La4MgAgPb2 (P4/mmm)

This crystal was derived from La2AgSi (Fm-3m) by replacing Si by Pb, then making a 1 + 1 superlattice of Ag and Mg (001) planes.

Method
Structure relaxed by r2SCAN in our DFT code. Relaxed separately: the hybrid HSE06 (our DFT code) and PBEsol (our DFT code).

Computing times, on virtual CPUs of a shared AMD EPYC server
Method | k-points | One run
r2SCAN (our DFT code) | 6×6×5 | 56 s on 1 CPU
PBEsol (our DFT code) | 6×6×5 | 34 s on 1 CPU
revTPSS (VASP) | 6×6×5 | not given
OFR2 (VASP) | 6×6×5 | not given
HSE06 (our DFT code) | 6×6×5 | 61 s on 6 CPUs
One run is the wall time to compute the 8-atom cell from scratch, at fixed geometry with those k-points, plus any analysis of its bands, orbitals and charges, which differs between methods.

HSE06 tends to make a metal's bands too wide and its moments too large, so a GGA is often nearer to measurement. The density of states is a broadened average over interpolated bands, and can be 20% or more from the value at the Fermi level itself. The k-mesh alone can make changes of about 3% in the density of states, so its trend here is hardly resolved.

Structure
The crystal is tetragonal (P4/mmm). Its primitive cell in extended XYZ format, in Å:
8
Lattice="5.5567 0 0 0 5.5567 0 0 0 7.9893" pbc="T T T"
Pb 2.778 2.778 0
Pb 0 0 3.995
Mg 0 0 0
Ag 2.778 2.778 3.995
La 2.778 0 2.045
La 0 2.778 5.944
La 0 2.778 2.045
La 2.778 0 5.944

Properties
Property | Method and value
Formation energy (eV/atom) | r2SCAN gives −0.500, HSE06 gives −0.520, PBEsol gives −0.412
Volume per atom (Å³) | r2SCAN gives 30.84, HSE06 gives 30.74, PBEsol gives 29.40
Bulk modulus (GPa) | PBEsol gives 52
Density of states within 0.4 eV of E_F (states/eV per atom) | r2SCAN gives 0.82, HSE06 gives 0.64, PBEsol gives 0.88
Shear modulus (GPa) | PBEsol gives 17
Debye temperature from elasticity (K) | PBEsol gives 159

It has no band gap in r2SCAN, and the states at the Fermi level are mainly La d. It has none in HSE06 either. r2SCAN in the program GPAW has no result, as it didn't converge within the allowed steps.

Stability
At 0 K, PBEsol finds no imaginary vibration at the zone centre, though the machine-learned potential PET-MAD-S 1.6 finds it unstable, with imaginary vibration at the zone centre (down to 32i cm⁻¹).